Relaxed structures: Mg3Zr2

Films of Mg3Zr2 were cut with (0001) or (10-11) faces. Each has the bulk's composition, and bare surfaces. Indices refer to the conventional cell of the ordered crystal (R-3m). On the cubic axes of the simpler crystal in which Mg and Zr aren't told apart, (0001) is of the type {111} and (10-11) is of the type {733}. The in-plane lattice was held at the bulk's, and all atoms relaxed.

The (0001) surface of Mg3Zr2 (R-3m), 12.9 Å film, relaxed in r2SCAN:
5
Lattice="3.2254 0 0 -1.6127 2.7933 0 0 0 23.4505" pbc="T T F"
Zr 0 0 6.469
Mg 0 1.862 9.081
Mg 1.613 0.931 11.725
Mg 0 0 14.369
Zr 0 1.862 16.982

The (0001) surface of Mg3Zr2 (R-3m), 12.9 Å film, relaxed in PBEsol:
5
Lattice="3.1854 0 0 -1.5927 2.7586 0 0 0 23.4505" pbc="T T F"
Zr 0 0 6.495
Mg 0 1.839 9.068
Mg 1.593 0.92 11.725
Mg 0 0 14.382
Zr 0 1.839 16.955

The (10-11) surface of Mg3Zr2 (R-3m), 11.0 Å film, relaxed in r2SCAN:
20
Lattice="3.2254 0 0 -1.6127 12.9823 0 0 0 23.4601" pbc="T T F"
Mg 0 2.251 6.54
Zr 1.613 7.555 7.672
Mg 0 12.812 7.668
Zr 0 5.122 8.005
Mg 1.613 10.443 8.89
Mg 1.613 2.648 9.205
Zr 0 7.996 10.126
Mg 0 0.261 10.359
Zr 1.613 5.504 10.561
Mg 0 10.883 11.58
Mg 0 3.086 11.88
Zr 1.613 8.465 12.9
Mg 1.613 0.725 13.101
Zr 0 5.973 13.334
Mg 1.613 11.321 14.255
Mg 1.613 3.526 14.57
Zr 0 8.847 15.455
Mg 0 1.157 15.792
Zr 1.613 6.414 15.788
Mg 0 11.718 16.921

The (10-11) surface of Mg3Zr2 (R-3m), 11.0 Å film, relaxed in PBEsol:
20
Lattice="3.1854 0 0 -1.5927 12.926 0 0 0 23.4601" pbc="T T F"
Mg 0 2.356 6.524
Mg 0 12.806 7.612
Zr 1.593 7.528 7.739
Zr 0 5.127 8.103
Mg 1.593 10.424 8.856
Mg 1.593 2.656 9.211
Zr 0 7.992 10.144
Mg 0 0.266 10.344
Zr 1.593 5.501 10.607
Mg 0 10.838 11.577
Mg 0 3.07 11.884
Zr 1.593 8.407 12.853
Mg 1.593 0.716 13.116
Zr 0 5.916 13.316
Mg 1.593 11.252 14.249
Mg 1.593 3.484 14.604
Zr 0 8.781 15.357
Zr 1.593 6.38 15.721
Mg 0 1.102 15.848
Mg 0 11.552 16.936
